Relaxed structures: ZnHfO3

In ZnHfO3, a fraction x of the Hf atoms was replaced by Sn. Every composition used one cell of 20 atoms with 4 of these sites, and the atoms and the lattice relaxed.

ZnHfO3 (Pnma), relaxed in r2SCAN:
{"group": "Pnma", "cell": {"a": 5.399, "b": 7.862, "c": 5.32}, "sites": [["Hf", "4a", 0, 0, 0], ["O", "4c", 0.0877, 0.75, 0.1252], ["O", "8d", 0.17, 0.5698, 0.6657], ["Zn", "4c", 0.0254, 0.25, 0.5091]]}

ZnSnO3 (Pnma), unstable to distortion according to a learned potential, relaxed in r2SCAN (doubtful: two programs disagree under PBEsol):
{"group": "Pnma", "cell": {"a": 5.323, "b": 7.809, "c": 5.292}, "sites": [["O", "4c", 0.0923, 0.75, 0.1265], ["O", "8d", 0.1727, 0.5701, 0.6683], ["Sn", "4a", 0, 0, 0], ["Zn", "4c", 0.0293, 0.25, 0.5073]]}
